Relaxed structures: Ni3SO6

One point defect at a time was put into Ni3SO6: S vacancy; Ni vacancy (site 1 of 3); Ni vacancy (site 2 of 3). The perfect cell has 40 atoms. Its lattice was held, and the atoms relaxed.

A neutral Ni vacancy (site 1 of 3) in Ni3SO6 (R3), 40-atom cell, spin-polarized, relaxed in PBE (Quantum ESPRESSO):
{"group": "R3", "cell": {"a": 9.839, "c": 13.655}, "sites": [["Ni", "3a", 0, 0, 0.4855], ["Ni", "3a", 0, 0, 0.7943], ["Ni", "9b", 0.0014, 0.5028, 0.4838], ["Ni", "9b", 0.0056, 0.5084, 0.7594], ["Ni", "9b", 0.1716, 0.3439, 0.3214], ["O", "9b", 0.0038, 0.8544, 0.3835], ["O", "9b", 0.0073, 0.8377, 0.7334], ["O", "9b", 0.0093, 0.6451, 0.2329], ["O", "9b", 0.0135, 0.151, 0.2262], ["O", "9b", 0.0208, 0.335, 0.7151], ["O", "9b", 0.021, 0.1966, 0.5699], ["O", "9b", 0.1659, 0.7044, 0.7097], ["O", "9b", 0.1725, 0.4864, 0.5606], ["S", "3a", 0, 0, 0.2782], ["S", "9b", 0.1728, 0.3525, 0.6152]]}

A neutral Ni vacancy (site 2 of 3) in Ni3SO6 (R3), 40-atom cell, spin-polarized, relaxed in PBE (Quantum ESPRESSO):
{"group": "R3", "cell": {"a": 9.839, "c": 13.655}, "sites": [["Ni", "3a", 0, 0, 0.4901], ["Ni", "3a", 0, 0, 0.9773], ["Ni", "9b", 0.0022, 0.5011, 0.7676], ["Ni", "9b", 0.0113, 0.5017, 0.4917], ["Ni", "9b", 0.1656, 0.8314, 0.3147], ["O", "9b", 0.0022, 0.8572, 0.3835], ["O", "9b", 0.0031, 0.359, 0.3829], ["O", "9b", 0.0056, 0.6478, 0.2304], ["O", "9b", 0.0087, 0.1482, 0.2327], ["O", "9b", 0.0195, 0.1997, 0.5643], ["O", "9b", 0.0345, 0.8287, 0.7073], ["O", "9b", 0.1747, 0.6881, 0.7136], ["O", "9b", 0.1802, 0.0274, 0.9014], ["S", "3a", 0, 0, 0.2886], ["S", "9b", 0.0033, 0.5049, 0.2937]]}
